Crystal record: Ir3Pd3Ge2Si (Amm2)

This crystal was built from Pt3Pd3Ge2Si (Amm2; itself made from Pd2Ge by substitution) by replacing Pt by Ir.

Method
Our DFT code relaxed the cell in r2SCAN, with our DFT code's soft PAW datasets, plane waves to 500 eV, Gaussian smearing of 0.1 eV. That geometry also served for the hybrid HSE06 (our DFT code). A copy was also relaxed with PBEsol (our DFT code) and the machine-learned potential MACE-MPA-0.

Computing times, on virtual CPUs of a shared AMD EPYC server
Method | k-points | One run
r2SCAN (our DFT code) | 9×5×5 | 81 s on 1 CPU
r2SCAN (VASP) | 9×5×5 | not given
PBEsol (our DFT code) | 9×5×5 | 60 s on 1 CPU
LAK (VASP) | 9×5×5 | not given
OFR2 (VASP) | 9×5×5 | not given
HSE06 (our DFT code) | 9×5×5 | 70 s on 6 CPUs
MACE-MPA-0 | n/a | under 1 s on 1 CPU
One run is the wall time to compute the 9-atom cell from scratch, at fixed geometry with those k-points, plus any analysis of its bands, orbitals and charges, which differs between methods.

HSE06 tends to make a metal's bands too wide and its moments too large, so a GGA is often nearer to measurement. The density of states is a broadened average over interpolated bands, and can be 20% or more from the value at the Fermi level itself.

Structure
data_Ir3Pd3Ge2Si
_symmetry_space_group_name_H-M 'Amm2'
_symmetry_Int_Tables_number 38
_cell_length_a 3.698
_cell_length_b 11.374
_cell_length_c 6.295
_cell_angle_alpha 90
_cell_angle_beta 90
_cell_angle_gamma 90
loop_
_atom_site_label
_atom_site_fract_x
_atom_site_fract_y
_atom_site_fract_z
Si1 0.5 0 0.9884
Ge1 0 0.3299 0.0123
Pd1 0.5 0 0.388
Pd2 0 0.1284 0.1392
Ir1 0.5 0.3144 0.2846
Ir2 0 0 0.7513

Properties
Method | Formation energy (eV/atom) | Volume per atom (Å³) | Density of states at E_F (states/eV per atom) | Highest phonon at Γ (cm⁻¹)
r2SCAN | −0.318 | 14.71 | 0.41 | n/a
HSE06 | n/a | n/a | 0.29 | n/a
PBEsol | −0.335 | 14.43 | 0.48 | 399
MACE-MPA-0 | −0.321 | 14.72 | n/a | 382

It has no band gap in r2SCAN. It has none in HSE06 either.

Stability
At 0 K, PBEsol finds it unstable against strain.